Relaxed structures: Ni2GaSnAl

The Sn and Ga atoms of Ni2GaSnAl were arranged in different patterns on the sites that they share. All patterns used one cell of 10 atoms with 4 of these sites, and the atoms and the lattice relaxed.

Ni2GaSnAl (P2/m), relaxed in r2SCAN:
{"group": "P2/m", "cell": {"a": 5.008, "b": 4.145, "c": 7.182, "beta": 90.41}, "sites": [["Al", "1a", 0, 0, 0], ["Al", "1f", 0, 0.5, 0.5], ["Ga", "2n", 0.3396, 0.5, 0.1544], ["Ni", "2m", 0.1412, 0, 0.3329], ["Ni", "2n", 0.1421, 0.5, 0.8371], ["Sn", "2m", 0.3589, 0, 0.6796]]}

Ni2GaSnAl (P2/m), relaxed in PBEsol:
{"group": "P2/m", "cell": {"a": 4.994, "b": 4.141, "c": 7.166, "beta": 90.43}, "sites": [["Al", "1a", 0, 0, 0], ["Al", "1f", 0, 0.5, 0.5], ["Ga", "2n", 0.3405, 0.5, 0.1544], ["Ni", "2m", 0.1395, 0, 0.3332], ["Ni", "2n", 0.1414, 0.5, 0.8371], ["Sn", "2m", 0.3605, 0, 0.68]]}

Ni2GaSnAl (P2/m), relaxed in r2SCAN+rVV10:
{"group": "P2/m", "cell": {"a": 4.995, "b": 4.131, "c": 7.158, "beta": 90.41}, "sites": [["Al", "1a", 0, 0, 0], ["Al", "1f", 0, 0.5, 0.5], ["Ga", "2n", 0.3399, 0.5, 0.1545], ["Ni", "2m", 0.1413, 0, 0.3329], ["Ni", "2n", 0.1422, 0.5, 0.8371], ["Sn", "2m", 0.3591, 0, 0.6795]]}

Ni2GaSnAl (Cm), relaxed in r2SCAN:
{"group": "Cm", "cell": {"a": 7.165, "b": 4.137, "c": 5.012, "beta": 90.01}, "sites": [["Al", "2a", 0, 0, 0.9794], ["Ga", "2a", 0.1667, 0.5, 0.6626], ["Ni", "2a", 0.1666, 0.5, 0.1424], ["Ni", "2a", 0.3334, 0, 0.8572], ["Sn", "2a", 0.3333, 0, 0.3584]]}

Ni2GaSnAl (Cm), relaxed in PBEsol:
{"group": "Cm", "cell": {"a": 7.15, "b": 4.132, "c": 4.998, "beta": 90.01}, "sites": [["Al", "2a", 0, 0, 0.0211], ["Ga", "2a", 0.1668, 0.5, 0.3385], ["Ni", "2a", 0.1665, 0.5, 0.8584], ["Ni", "2a", 0.3336, 0, 0.1414], ["Sn", "2a", 0.3331, 0, 0.6406]]}

Ni2GaSnAl (Cm), relaxed in r2SCAN+rVV10:
{"group": "Cm", "cell": {"a": 7.141, "b": 4.123, "c": 4.998, "beta": 90.01}, "sites": [["Al", "2a", 0, 0, 0.0209], ["Ga", "2a", 0.3333, 0, 0.3377], ["Ni", "2a", 0.1666, 0.5, 0.1427], ["Ni", "2a", 0.3334, 0, 0.8574], ["Sn", "2a", 0.1667, 0.5, 0.6413]]}

Ni2GaSnAl (P21/m), relaxed in PBEsol:
{"group": "P2_1/m", "cell": {"a": 4.967, "b": 4.093, "c": 7.301, "beta": 91.23}, "sites": [["Al", "2e", 0.0351, 0.75, 0.7464], ["Ga", "2e", 0.3492, 0.25, 0.5552], ["Ni", "2e", 0.1368, 0.75, 0.4238], ["Ni", "2e", 0.1409, 0.25, 0.9233], ["Sn", "2e", 0.3575, 0.75, 0.111]]}

Ni2GaSnAl (P21/m), relaxed in r2SCAN+rVV10:
{"group": "P2_1/m", "cell": {"a": 4.972, "b": 4.093, "c": 7.268, "beta": 91.03}, "sites": [["Al", "2e", 0.0299, 0.75, 0.7452], ["Ga", "2e", 0.3486, 0.25, 0.5592], ["Ni", "2e", 0.1389, 0.75, 0.4234], ["Ni", "2e", 0.1435, 0.25, 0.9204], ["Sn", "2e", 0.3545, 0.75, 0.108]]}
